Tetragonal Hf5Pd2 from first principles

Hf5Pd2 was modelled from Ta5Pd2 (I4/mmm) by replacing Ta by Hf.

How was it computed?
Structure relaxed by r2SCAN in the program VASP. Relaxed separately: PBEsol (VASP) and the machine-learned potential PET-OMat-S.

Computing times, on virtual CPUs of a shared Intel Xeon server
Method | k-points | One run
r2SCAN (VASP) | 10×10×10 | 4.3 min on 4 CPUs
PBEsol (VASP) | 10×10×10 | 2.8 min on 2 CPUs
LAK (VASP) | 10×10×10 | 9.3 min on 2 CPUs
mBEEF (VASP) | 10×10×10 | 9.3 min on 2 CPUs
PET-OMat-S | n/a | under 1 s on 1 CPU
One run is the wall time to compute the 7-atom cell from scratch, at fixed geometry with those k-points, plus any analysis of its bands, orbitals and charges, which differs between methods.

The density of states is a broadened average over interpolated bands, and can be 20% or more from the value at the Fermi level itself.

Where are the atoms?
{"space_group": "I4/mmm (No. 139)", "abc_angstrom": [3.317, 3.317, 25.434], "angles": [90, 90, 90], "sites": [["Pd", "4e", 0, 0, 0.2829], ["Hf", "2a", 0, 0, 0], ["Hf", "4e", 0, 0, 0.163], ["Hf", "4e", 0, 0, 0.4166]]}

What does the calculation predict?
Formation energy (eV/atom): r2SCAN gives −0.321, PBEsol gives −0.322, PET-OMat-S gives −0.320
Volume per atom (Å³): r2SCAN gives 19.99, PBEsol gives 19.36, PET-OMat-S gives 20.31
Bulk modulus (GPa): PET-OMat-S gives 108
Density of states at E_F (states/eV per atom): r2SCAN gives 1.09, PBEsol gives 1.13

It has no band gap in r2SCAN, and the states at the Fermi level are mainly Hf d and Hf p.

What is known of its stability?
At 0 K, PET-OMat-S finds no imaginary vibration in a supercell of 28 atoms.